Orthorhombic IrRh3Al12 from first principles

This crystal was modelled from IrAl3 (P63/mmc) by replacing 75% of the Ir by Rh in an ordered pattern.

Method
We optimised the atoms and lattice with plane-wave r2SCAN in VASP, keeping the symmetry. For comparison we relaxed it with PBEsol (VASP), the machine-learned potential PET-MAD-S 1.6 and SOGGA11 (VASP).

Computing times, on virtual CPUs of a shared Intel Xeon server
Method | k-points | One run
r2SCAN (VASP) | 7×7×7 | 3.8 min on 8 CPUs
PBEsol (VASP) | 7×7×7 | 4.4 min on 2 CPUs
SOGGA11 (VASP) | 7×7×7 | 4.3 min on 2 CPUs
PET-MAD-S 1.6 | n/a | under 1 s on 1 CPU
One run is the wall time to compute the 16-atom cell from scratch, at fixed geometry with those k-points, plus any analysis of its bands, orbitals and charges, which differs between methods.

SOGGA11 is a GGA of the Minnesota family, which keeps the gradient expansion to second order and was otherwise fitted to molecules. The density of states is a broadened average over interpolated bands, and can be 20% or more from the value at the Fermi level itself.

Structure
data_IrRh3Al12
_symmetry_space_group_name_H-M 'Imm2'
_symmetry_Int_Tables_number 44
_cell_length_a 4.257
_cell_length_b 15.481
_cell_length_c 7.373
_cell_angle_alpha 90
_cell_angle_beta 90
_cell_angle_gamma 90
loop_
_atom_site_label
_atom_site_fract_x
_atom_site_fract_y
_atom_site_fract_z
Al1 0 0.2495 0
Al2 0 0 0.0021
Al3 0.5 0 0.4979
Al4 0 0.4142 0.666
Al5 0 0.0852 0.6673
Al6 0 0.164 0.334
Al7 0 0.3347 0.3327
Rh1 0 0.2496 0.6666
Rh2 0 0 0.3336
Ir1 0 0.5 0.3331

Properties
Property | r2SCAN | PBEsol | PET-MAD-S 1.6 | SOGGA11
Formation energy (eV/atom) | −0.716 | −0.643 | −0.718 | −0.743
Volume per atom (Å³) | 15.18 | 15.16 | 15.25 | 15.55
Bulk modulus (GPa) | n/a | n/a | 133 | n/a
Density of states within 0.4 eV of E_F (states/eV per atom) | 0.19 | 0.22 | n/a | 0.21

It has no band gap in r2SCAN, and the states at the Fermi level are mainly Rh d and Al p.

Stability
At 0 K, PET-MAD-S 1.6 finds no imaginary vibration in a supercell of 32 atoms.